Monoclinic LiNaBi2S4 from first principles

This crystal was built from LiAgBi2Se4 (P2/m) by replacing Ag by Na, then replacing Se by S.

How was it computed?
The geometry is from PBEsol (VASP, 520 eV cutoff) under symmetry constraints. Single-point runs followed with the hybrid HSE06 (VASP). Values from the machine-learned potential PET-MAD-S 1.6 follow a separate relaxation.

Computing times, on virtual CPUs of a shared Intel Xeon server
Method | k-points | One run
PBEsol (VASP) | 4×7×4 | 3.1 min on 1 CPU
mTASK (VASP) | 4×7×4 | 22 min on 1 CPU
HSE06 (VASP) | 2×4×2 | 71 s on 8 CPUs
DSH (VASP) | 2×4×2 | 1.9 min on 8 CPUs
PET-MAD-S 1.6 | n/a | under 1 s on 1 CPU
One run is the wall time to compute the 8-atom cell from scratch, at fixed geometry with those k-points, plus any analysis of its bands, orbitals and charges, which differs between methods. One run of DSH (VASP) leaves out the run for its permittivity.

Spin-orbit coupling is left out of the properties listed below, though the crystal holds Bi. The formation energy's elemental references include the S8 molecule.

What does the calculation predict?
Property | Method and value
Band gap (eV) | PBEsol gives 1.38, HSE06 gives 2.13
Formation energy (eV/atom) | PBEsol gives −0.768, PET-MAD-S 1.6 gives −0.893
Volume per atom (Å³) | PBEsol gives 22.20, PET-MAD-S 1.6 gives 22.81
Mean static permittivity | PBEsol gives 116.4
Bulk modulus (GPa) | PBEsol gives 45, PET-MAD-S 1.6 gives 44
Harmonic-mean electron mass (m_e) | PBEsol gives 0.245

In PBEsol the gap is nearly direct; the valence edge is mainly S p; the conduction edge is mainly Bi p and S s. mTASK in the program VASP disagrees on the harmonic-mean electron mass, giving 0.376 m_e.

What is known of its stability?
At 0 K, PBEsol finds no imaginary vibration at the zone centre, though PET-MAD-S 1.6 finds a vibration that is very soft or unstable.

Where are the atoms?
The crystal is monoclinic (P2/m). Its primitive cell in extended XYZ format, in Å:
8
Lattice="6.8736 0 0.0553 0 3.9778 0 -2.3476 0 6.4771" pbc="T T T"
Li 0 0 0
S -0.052 0 4.905
S 4.577 0 1.627
S 1.126 1.989 1.597
S 3.4 1.989 4.935
Na -1.174 1.989 3.239
Bi 3.437 1.989 0.028
Bi 2.263 0 3.266